Relaxed structures: BaSi2

In BaSi2, one Ba atom in 9 was replaced by K, Sr or La. All runs used one cell of 27 atoms, in which the atoms and the lattice relaxed.

K substituting for Ba in BaSi2 (P-3m1), 1 in 9, relaxed in PBE (GPAW):
{"group": "R-3m", "cell": {"a": 12.177, "c": 16.273}, "sites": [["Ba", "6c", 0, 0, 0.337], ["Ba", "18f", 0, 0.3295, 0], ["K", "3a", 0, 0, 0], ["Si", "18h", 0.1098, 0.5549, 0.1875], ["Si", "18h", 0.1107, 0.2213, 0.8537], ["Si", "18h", 0.111, 0.5555, 0.858]]}

K substituting for Ba in BaSi2 (P-3m1), 1 in 9, relaxed in PBEsol (SIESTA):
{"group": "R-3m", "cell": {"a": 12.115, "c": 15.781}, "sites": [["Ba", "6c", 0, 0, 0.3369], ["Ba", "18f", 0, 0.3299, 0], ["K", "3a", 0, 0, 0], ["Si", "18h", 0.1101, 0.555, 0.1866], ["Si", "18h", 0.1107, 0.2215, 0.8528], ["Si", "18h", 0.1109, 0.5554, 0.8569]]}

Sr substituting for Ba in BaSi2 (P-3m1), 1 in 9, relaxed in PBE (GPAW):
{"group": "R-3m", "cell": {"a": 12.217, "c": 16.017}, "sites": [["Ba", "6c", 0, 0, 0.334], ["Ba", "18f", 0, 0.3329, 0], ["Si", "18h", 0.1105, 0.2209, 0.8557], ["Si", "18h", 0.1107, 0.5553, 0.1875], ["Si", "18h", 0.1111, 0.2221, 0.1887], ["Sr", "3a", 0, 0, 0]]}

Sr substituting for Ba in BaSi2 (P-3m1), 1 in 9, relaxed in PBEsol (SIESTA):
{"group": "R-3m", "cell": {"a": 12.15, "c": 15.558}, "sites": [["Ba", "6c", 0, 0, 0.3339], ["Ba", "18f", 0, 0.3331, 0], ["Si", "18h", 0.1106, 0.2212, 0.8551], ["Si", "18h", 0.1108, 0.5554, 0.1866], ["Si", "18h", 0.1111, 0.2222, 0.1876], ["Sr", "3a", 0, 0, 0]]}

La substituting for Ba in BaSi2 (P-3m1), 1 in 9, relaxed in PBE (GPAW):
{"group": "R-3m", "cell": {"a": 12.254, "c": 15.683}, "sites": [["Ba", "6c", 0, 0, 0.3313], ["Ba", "18f", 0, 0.3346, 0], ["La", "3a", 0, 0, 0], ["Si", "18h", 0.1103, 0.2205, 0.8563], ["Si", "18h", 0.1107, 0.2213, 0.5205], ["Si", "18h", 0.1108, 0.2216, 0.1836]]}

La substituting for Ba in BaSi2 (P-3m1), 1 in 9, relaxed in PBEsol (SIESTA):
{"group": "R-3m", "cell": {"a": 12.168, "c": 15.344}, "sites": [["Ba", "6c", 0, 0, 0.3312], ["Ba", "18f", 0, 0.3344, 0], ["La", "3a", 0, 0, 0], ["Si", "18h", 0.1105, 0.2209, 0.856], ["Si", "18h", 0.1106, 0.2213, 0.5206], ["Si", "18h", 0.111, 0.222, 0.1838]]}
